Relaxed structures: Bi

Hydrostatic pressure was applied to Bi. The atoms and the lattice relaxed at each pressure.

Bi (R-3m), relaxed in PW91 (SIESTA):
{"group": "R-3m", "cell": {"a": 4.6, "c": 12.152}, "sites": [["Bi", "6c", 0, 0, 0.234]]}

Bi (R-3m), at 1.5 GPa, relaxed in PBE (VASP):
{"group": "R-3m", "cell": {"a": 4.55, "c": 11.772}, "sites": [["Bi", "6c", 0, 0, 0.2362]]}

Bi (R-3m), at 1.5 GPa, relaxed in PW91 (SIESTA):
{"group": "R-3m", "cell": {"a": 4.567, "c": 11.774}, "sites": [["Bi", "6c", 0, 0, 0.2365]]}

Bi (R-3m), at 3 GPa, relaxed in PBE (VASP):
{"group": "R-3m", "cell": {"a": 4.519, "c": 11.52}, "sites": [["Bi", "6c", 0, 0, 0.238]]}

Bi (R-3m), at 3 GPa, relaxed in PW91 (SIESTA):
{"group": "R-3m", "cell": {"a": 4.536, "c": 11.542}, "sites": [["Bi", "6c", 0, 0, 0.2382]]}

Bi (R-3m), at 4.5 GPa, relaxed in PBE (VASP):
{"group": "R-3m", "cell": {"a": 4.489, "c": 11.338}, "sites": [["Bi", "6c", 0, 0, 0.2393]]}

Bi (R-3m), at 4.5 GPa, relaxed in PW91 (SIESTA):
{"group": "R-3m", "cell": {"a": 4.507, "c": 11.361}, "sites": [["Bi", "6c", 0, 0, 0.2396]]}

Bi (R-3m), at 6 GPa, relaxed in PBE (VASP):
{"group": "R-3m", "cell": {"a": 4.462, "c": 11.193}, "sites": [["Bi", "6c", 0, 0, 0.2404]]}

Bi (R-3m), at 6 GPa, relaxed in PW91 (SIESTA):
{"group": "R-3m", "cell": {"a": 4.482, "c": 11.207}, "sites": [["Bi", "6c", 0, 0, 0.2408]]}
